Relaxed structures: RbLi3S2

Biaxial strain was applied to RbLi3S2 in the (100) plane. Positive strain is tensile. The atoms and the rest of the lattice relaxed, so that the only stress is the imposed one.

RbLi3S2 (C2/m), relaxed in HSE06 (VASP):
{"group": "C2/m", "cell": {"a": 15.959, "b": 4.145, "c": 8.239, "beta": 114.73}, "sites": [["Li", "4i", 0.0615, 0, 0.3906], ["Li", "4i", 0.0981, 0.5, 0.6357], ["Li", "4i", 0.1883, 0.5, 0.4568], ["Rb", "4i", 0.1317, 0, 0.0437], ["S", "4i", 0.0227, 0.5, 0.2707], ["S", "4i", 0.1958, 0, 0.6564]]}

RbLi3S2 (C2/m), relaxed in PBEsol (GPAW):
{"group": "C2/m", "cell": {"a": 15.883, "b": 4.14, "c": 8.179, "beta": 114.92}, "sites": [["Li", "4i", 0.0583, 0, 0.3912], ["Li", "4i", 0.1004, 0.5, 0.6437], ["Li", "4i", 0.1877, 0.5, 0.4555], ["Rb", "4i", 0.131, 0, 0.0467], ["S", "4i", 0.0218, 0.5, 0.2635], ["S", "4i", 0.1958, 0, 0.6601]]}

RbLi3S2 (C2/m), relaxed in LDA (SIESTA):
{"group": "C2/m", "cell": {"a": 15.61, "b": 4.089, "c": 7.919, "beta": 114.63}, "sites": [["Li", "4i", 0.0575, 0, 0.3906], ["Li", "4i", 0.0982, 0.5, 0.6421], ["Li", "4i", 0.1888, 0.5, 0.4565], ["Rb", "4i", 0.1324, 0, 0.0464], ["S", "4i", 0.0234, 0.5, 0.2602], ["S", "4i", 0.1953, 0, 0.6652]]}

RbLi3S2 (C2/m), +0.75% biaxial strain in the (100) plane, relaxed in HSE06 (VASP):
{"group": "C2/m", "cell": {"a": 15.938, "b": 4.177, "c": 8.319, "beta": 115.35}, "sites": [["Li", "4i", 0.0594, 0, 0.3899], ["Li", "4i", 0.0996, 0.5, 0.6359], ["Li", "4i", 0.1877, 0.5, 0.4553], ["Rb", "4i", 0.1318, 0, 0.0456], ["S", "4i", 0.0212, 0.5, 0.2709], ["S", "4i", 0.1959, 0, 0.6547]]}

RbLi3S2 (C2/m), +0.75% biaxial strain in the (100) plane, relaxed in PBEsol (GPAW):
{"group": "C2/m", "cell": {"a": 15.861, "b": 4.171, "c": 8.242, "beta": 115.37}, "sites": [["Li", "4i", 0.0572, 0, 0.3893], ["Li", "4i", 0.1007, 0.5, 0.6426], ["Li", "4i", 0.1875, 0.5, 0.4547], ["Rb", "4i", 0.1313, 0, 0.0478], ["S", "4i", 0.0209, 0.5, 0.2635], ["S", "4i", 0.1957, 0, 0.6585]]}

RbLi3S2 (C2/m), +0.75% biaxial strain in the (100) plane, relaxed in r2SCAN (VASP):
{"group": "C2/m", "cell": {"a": 15.897, "b": 4.171, "c": 8.318, "beta": 115.04}, "sites": [["Li", "4i", 0.0592, 0, 0.3898], ["Li", "4i", 0.1008, 0.5, 0.6431], ["Li", "4i", 0.1871, 0.5, 0.4557], ["Rb", "4i", 0.131, 0, 0.0472], ["S", "4i", 0.0218, 0.5, 0.268], ["S", "4i", 0.1953, 0, 0.6554]]}

RbLi3S2 (C2/m), +0.75% biaxial strain in the (100) plane, relaxed in LDA (SIESTA):
{"group": "C2/m", "cell": {"a": 15.55, "b": 4.119, "c": 7.978, "beta": 114.85}, "sites": [["Li", "4i", 0.0556, 0, 0.3886], ["Li", "4i", 0.0983, 0.5, 0.6412], ["Li", "4i", 0.1887, 0.5, 0.456], ["Rb", "4i", 0.1326, 0, 0.0474], ["S", "4i", 0.0229, 0.5, 0.2603], ["S", "4i", 0.1944, 0, 0.6628]]}

RbLi3S2 (C2/m), +1.5% biaxial strain in the (100) plane, relaxed in HSE06 (VASP):
{"group": "C2/m", "cell": {"a": 15.934, "b": 4.208, "c": 8.382, "beta": 115.84}, "sites": [["Li", "4i", 0.0586, 0, 0.3891], ["Li", "4i", 0.0997, 0.5, 0.6349], ["Li", "4i", 0.1874, 0.5, 0.4543], ["Rb", "4i", 0.1321, 0, 0.0464], ["S", "4i", 0.0202, 0.5, 0.2712], ["S", "4i", 0.1962, 0, 0.6539]]}

RbLi3S2 (C2/m), +1.5% biaxial strain in the (100) plane, relaxed in PBEsol (GPAW):
{"group": "C2/m", "cell": {"a": 15.843, "b": 4.202, "c": 8.303, "beta": 115.82}, "sites": [["Li", "4i", 0.0561, 0, 0.3875], ["Li", "4i", 0.1009, 0.5, 0.6413], ["Li", "4i", 0.1872, 0.5, 0.4539], ["Rb", "4i", 0.1317, 0, 0.0488], ["S", "4i", 0.0198, 0.5, 0.2635], ["S", "4i", 0.1955, 0, 0.6569]]}

RbLi3S2 (C2/m), +1.5% biaxial strain in the (100) plane, relaxed in r2SCAN (VASP):
{"group": "C2/m", "cell": {"a": 15.918, "b": 4.202, "c": 8.38, "beta": 115.66}, "sites": [["Li", "4i", 0.0587, 0, 0.3889], ["Li", "4i", 0.1011, 0.5, 0.6381], ["Li", "4i", 0.1872, 0.5, 0.4535], ["Rb", "4i", 0.1313, 0, 0.0467], ["S", "4i", 0.0205, 0.5, 0.2697], ["S", "4i", 0.1959, 0, 0.6544]]}

RbLi3S2 (C2/m), +1.5% biaxial strain in the (100) plane, relaxed in LDA (SIESTA):
{"group": "C2/m", "cell": {"a": 15.542, "b": 4.15, "c": 8.038, "beta": 115.38}, "sites": [["Li", "4i", 0.0553, 0, 0.3877], ["Li", "4i", 0.0989, 0.5, 0.6404], ["Li", "4i", 0.1885, 0.5, 0.4551], ["Rb", "4i", 0.1327, 0, 0.048], ["S", "4i", 0.0218, 0.5, 0.2605], ["S", "4i", 0.1949, 0, 0.6626]]}

RbLi3S2 (C2/m), +2.25% biaxial strain in the (100) plane, relaxed in HSE06 (VASP):
{"group": "C2/m", "cell": {"a": 15.915, "b": 4.239, "c": 8.444, "beta": 116.31}, "sites": [["Li", "4i", 0.0572, 0, 0.3872], ["Li", "4i", 0.1003, 0.5, 0.6345], ["Li", "4i", 0.187, 0.5, 0.4535], ["Rb", "4i", 0.1326, 0, 0.0479], ["S", "4i", 0.019, 0.5, 0.271], ["S", "4i", 0.196, 0, 0.6521]]}

RbLi3S2 (C2/m), +2.25% biaxial strain in the (100) plane, relaxed in PBEsol (GPAW):
{"group": "C2/m", "cell": {"a": 15.825, "b": 4.233, "c": 8.365, "beta": 116.27}, "sites": [["Li", "4i", 0.0549, 0, 0.3858], ["Li", "4i", 0.1012, 0.5, 0.64], ["Li", "4i", 0.1869, 0.5, 0.453], ["Rb", "4i", 0.1321, 0, 0.0499], ["S", "4i", 0.0188, 0.5, 0.2635], ["S", "4i", 0.1954, 0, 0.6553]]}

RbLi3S2 (C2/m), +2.25% biaxial strain in the (100) plane, relaxed in r2SCAN (VASP):
{"group": "C2/m", "cell": {"a": 15.906, "b": 4.233, "c": 8.442, "beta": 116.02}, "sites": [["Li", "4i", 0.0583, 0, 0.3891], ["Li", "4i", 0.1009, 0.5, 0.6377], ["Li", "4i", 0.1872, 0.5, 0.4537], ["Rb", "4i", 0.1314, 0, 0.0475], ["S", "4i", 0.0201, 0.5, 0.2706], ["S", "4i", 0.196, 0, 0.6537]]}

RbLi3S2 (C2/m), +2.25% biaxial strain in the (100) plane, relaxed in LDA (SIESTA):
{"group": "C2/m", "cell": {"a": 15.504, "b": 4.181, "c": 8.097, "beta": 115.71}, "sites": [["Li", "4i", 0.0543, 0, 0.3856], ["Li", "4i", 0.0991, 0.5, 0.6393], ["Li", "4i", 0.1883, 0.5, 0.4538], ["Rb", "4i", 0.133, 0, 0.0486], ["S", "4i", 0.021, 0.5, 0.26], ["S", "4i", 0.1944, 0, 0.6612]]}

RbLi3S2 (C2/m), +2.25% biaxial strain in the (100) plane, other dimensions held, relaxed in HSE06 (VASP):
{"group": "C2/m", "cell": {"a": 16.023, "b": 4.239, "c": 8.443, "beta": 115.39}, "sites": [["Li", "4i", 0.0592, 0, 0.3889], ["Li", "4i", 0.0988, 0.5, 0.6328], ["Li", "4i", 0.1876, 0.5, 0.4538], ["Rb", "4i", 0.1319, 0, 0.0455], ["S", "4i", 0.0211, 0.5, 0.273], ["S", "4i", 0.1953, 0, 0.652]]}

RbLi3S2 (C2/m), +2.25% biaxial strain in the (100) plane, other dimensions held, relaxed in PBEsol (GPAW):
{"group": "C2/m", "cell": {"a": 15.946, "b": 4.233, "c": 8.364, "beta": 115.41}, "sites": [["Li", "4i", 0.0568, 0, 0.3875], ["Li", "4i", 0.1002, 0.5, 0.6395], ["Li", "4i", 0.1873, 0.5, 0.4535], ["Rb", "4i", 0.1314, 0, 0.0478], ["S", "4i", 0.0206, 0.5, 0.2656], ["S", "4i", 0.1949, 0, 0.6551]]}

RbLi3S2 (C2/m), +2.25% biaxial strain in the (100) plane, other dimensions held, relaxed in r2SCAN (VASP):
{"group": "C2/m", "cell": {"a": 15.982, "b": 4.233, "c": 8.442, "beta": 115.15}, "sites": [["Li", "4i", 0.0591, 0, 0.3895], ["Li", "4i", 0.1, 0.5, 0.6357], ["Li", "4i", 0.1874, 0.5, 0.4537], ["Rb", "4i", 0.1311, 0, 0.0459], ["S", "4i", 0.0215, 0.5, 0.2717], ["S", "4i", 0.195, 0, 0.6526]]}

RbLi3S2 (C2/m), +2.25% biaxial strain in the (100) plane, other dimensions held, relaxed in LDA (SIESTA):
{"group": "C2/m", "cell": {"a": 15.669, "b": 4.181, "c": 8.097, "beta": 115.11}, "sites": [["Li", "4i", 0.0563, 0, 0.3876], ["Li", "4i", 0.0983, 0.5, 0.6389], ["Li", "4i", 0.1885, 0.5, 0.4542], ["Rb", "4i", 0.1325, 0, 0.0469], ["S", "4i", 0.0223, 0.5, 0.2623], ["S", "4i", 0.1946, 0, 0.6612]]}
